Relaxed structures: Ba6Al2Sb4SO17

A second S atom was put on O sites at different distances from the first, in S-doped Ba3AlSb2O9. All runs used one cell of 30 atoms, in which the atoms and the lattice relaxed.

Ba6Al2Sb4SO17 (C2/m), relaxed in r2SCAN:
{"group": "C2/m", "cell": {"a": 10.159, "b": 5.774, "c": 14.359, "beta": 91.79}, "sites": [["Al", "4i", 0.0137, 0, 0.746], ["Ba", "2a", 0, 0, 0], ["Ba", "2c", 0, 0, 0.5], ["Ba", "4i", 0.1617, 0.5, 0.1764], ["Ba", "4i", 0.1716, 0.5, 0.6634], ["O", "2d", 0, 0.5, 0.5], ["O", "4e", 0.25, 0.25, 0], ["O", "4f", 0.25, 0.25, 0.5], ["O", "4i", 0.1484, 0, 0.1699], ["O", "4i", 0.1684, 0, 0.6626], ["O", "8j", 0.0772, 0.243, 0.3331], ["O", "8j", 0.0979, 0.2438, 0.821], ["S", "2b", 0, 0.5, 0], ["Sb", "4i", 0.1635, 0.5, 0.4118], ["Sb", "4i", 0.186, 0.5, 0.9014]]}

Ba6Al2Sb4SO17 (C2/m), relaxed in PBEsol:
{"group": "C2/m", "cell": {"a": 10.112, "b": 5.759, "c": 14.314, "beta": 91.68}, "sites": [["Al", "4i", 0.0131, 0, 0.7459], ["Ba", "2a", 0, 0, 0], ["Ba", "2c", 0, 0, 0.5], ["Ba", "4i", 0.1616, 0.5, 0.1764], ["Ba", "4i", 0.1713, 0.5, 0.6633], ["O", "2d", 0, 0.5, 0.5], ["O", "4e", 0.25, 0.25, 0], ["O", "4f", 0.25, 0.25, 0.5], ["O", "4i", 0.1457, 0, 0.1699], ["O", "4i", 0.1669, 0, 0.6625], ["O", "8j", 0.0774, 0.2423, 0.3327], ["O", "8j", 0.0988, 0.2438, 0.8206], ["S", "2b", 0, 0.5, 0], ["Sb", "4i", 0.1637, 0.5, 0.4116], ["Sb", "4i", 0.1866, 0.5, 0.9011]]}

Ba3AlSb2SO8 (P-1), close pair, relaxed in r2SCAN:
{"group": "P-1", "cell": {"a": 5.744, "b": 5.976, "c": 14.767, "alpha": 90.23, "beta": 90.01, "gamma": 118.72}, "sites": [["Al", "2i", 0.0452, 0.0902, 0.7466], ["Ba", "1a", 0, 0, 0], ["Ba", "1b", 0, 0, 0.5], ["Ba", "2i", 0.3066, 0.6132, 0.1854], ["Ba", "2i", 0.3503, 0.7006, 0.6563], ["O", "1d", 0.5, 0, 0], ["O", "1f", 0.5, 0, 0.5], ["O", "1g", 0, 0.5, 0.5], ["O", "1h", 0.5, 0.5, 0.5], ["O", "2i", 0.1563, 0.8283, 0.3412], ["O", "2i", 0.1748, 0.3496, 0.3423], ["O", "2i", 0.1959, 0.9149, 0.8184], ["O", "2i", 0.2036, 0.4071, 0.8027], ["O", "2i", 0.281, 0.085, 0.1815], ["O", "2i", 0.3281, 0.1717, 0.6587], ["S", "1c", 0, 0.5, 0], ["S", "1e", 0.5, 0.5, 0], ["Sb", "2i", 0.3306, 0.6612, 0.4151], ["Sb", "2i", 0.3734, 0.7468, 0.8885]]}

Ba3AlSb2SO8 (P-1), close pair, relaxed in PBEsol:
{"group": "P-1", "cell": {"a": 5.732, "b": 5.896, "c": 14.766, "alpha": 91.58, "beta": 90.01, "gamma": 119.08}, "sites": [["Al", "2i", 0.0344, 0.0686, 0.7429], ["Ba", "1a", 0, 0, 0], ["Ba", "1b", 0, 0, 0.5], ["Ba", "2i", 0.3097, 0.6194, 0.1867], ["Ba", "2i", 0.3487, 0.6974, 0.6559], ["O", "1d", 0.5, 0, 0], ["O", "1f", 0.5, 0, 0.5], ["O", "1g", 0, 0.5, 0.5], ["O", "1h", 0.5, 0.5, 0.5], ["O", "2i", 0.1572, 0.8282, 0.3411], ["O", "2i", 0.1647, 0.3295, 0.3386], ["O", "2i", 0.1941, 0.9105, 0.8178], ["O", "2i", 0.2012, 0.4024, 0.8016], ["O", "2i", 0.2838, 0.0895, 0.1822], ["O", "2i", 0.3292, 0.1719, 0.6589], ["S", "1c", 0, 0.5, 0], ["S", "1e", 0.5, 0.5, 0], ["Sb", "2i", 0.329, 0.6581, 0.4145], ["Sb", "2i", 0.3699, 0.7399, 0.8865]]}

Ba3AlSb2SO8 (Cm), middle pair, relaxed in r2SCAN:
{"group": "Cm", "cell": {"a": 10.1, "b": 5.779, "c": 15.517, "beta": 94.26}, "sites": [["Al", "2a", 0.0158, 0, 0.7405], ["Al", "2a", 0.4547, 0.5, 0.2858], ["Ba", "2a", 0.0389, 0, 0.9557], ["Ba", "2a", 0.1456, 0.5, 0.2039], ["Ba", "2a", 0.1731, 0.5, 0.6639], ["Ba", "2a", 0.3067, 0, 0.3555], ["Ba", "2a", 0.3584, 0, 0.8167], ["Ba", "2a", 0.4912, 0.5, 0.5113], ["O", "2a", 0.1736, 0, 0.6572], ["O", "2a", 0.3114, 0.5, 0.3598], ["O", "2a", 0.3583, 0.5, 0.7973], ["O", "2a", 0.4868, 0, 0.5014], ["O", "4b", 0.0629, 0.2438, 0.3532], ["O", "4b", 0.1014, 0.2505, 0.8043], ["O", "4b", 0.2381, 0.25, 0.5062], ["O", "4b", 0.298, 0.2517, 0.9458], ["O", "4b", 0.3752, 0.2533, 0.2184], ["O", "4b", 0.4267, 0.253, 0.6526], ["S", "2a", 0.056, 0.5, 0.0028], ["S", "2a", 0.1028, 0, 0.158], ["Sb", "2a", 0.1473, 0.5, 0.4274], ["Sb", "2a", 0.2086, 0.5, 0.884], ["Sb", "2a", 0.3322, 0, 0.5895], ["Sb", "2a", 0.334, 0, 0.1281]]}

Ba3AlSb2SO8 (Cm), middle pair, relaxed in PBEsol:
{"group": "Cm", "cell": {"a": 10.07, "b": 5.752, "c": 15.238, "beta": 93.97}, "sites": [["Al", "2a", 0.0149, 0, 0.7396], ["Al", "2a", 0.4575, 0.5, 0.2802], ["Ba", "2a", 0.0344, 0, 0.957], ["Ba", "2a", 0.1479, 0.5, 0.2017], ["Ba", "2a", 0.1729, 0.5, 0.6652], ["Ba", "2a", 0.309, 0, 0.3507], ["Ba", "2a", 0.3564, 0, 0.8197], ["Ba", "2a", 0.4921, 0.5, 0.5092], ["O", "2a", 0.173, 0, 0.6602], ["O", "2a", 0.315, 0.5, 0.3577], ["O", "2a", 0.3567, 0.5, 0.8017], ["O", "2a", 0.4865, 0, 0.5012], ["O", "4b", 0.065, 0.2425, 0.3502], ["O", "4b", 0.1003, 0.2504, 0.8079], ["O", "4b", 0.2387, 0.2498, 0.5068], ["O", "4b", 0.2955, 0.2494, 0.9538], ["O", "4b", 0.3767, 0.2531, 0.2129], ["O", "4b", 0.4281, 0.2555, 0.6552], ["S", "2a", 0.0477, 0.5, 0.0061], ["S", "2a", 0.1043, 0, 0.1551], ["Sb", "2a", 0.1489, 0.5, 0.4256], ["Sb", "2a", 0.206, 0.5, 0.8883], ["Sb", "2a", 0.3329, 0, 0.5899], ["Sb", "2a", 0.3355, 0, 0.1175]]}
